Relaxed structures: InYAl2N4

In InYAl2N4, a fraction x of the In atoms was replaced by Sc. Every composition used one cell of 24 atoms with 3 of these sites, and the atoms and the lattice relaxed.

ScYAl2N4 (P3m1), relaxed in PBE (GPAW):
{"group": "P3m1", "cell": {"a": 3.411, "c": 10.674}, "sites": [["Al", "1b", "1/3", "2/3", 0.0135], ["Al", "1b", "1/3", "2/3", 0.4901], ["N", "1a", 0, 0, 0.4448], ["N", "1a", 0, 0, 0.9659], ["N", "1b", "1/3", "2/3", 0.19], ["N", "1b", "1/3", "2/3", 0.6668], ["Sc", "1a", 0, 0, 0.2442], ["Y", "1a", 0, 0, 0.7446]]}
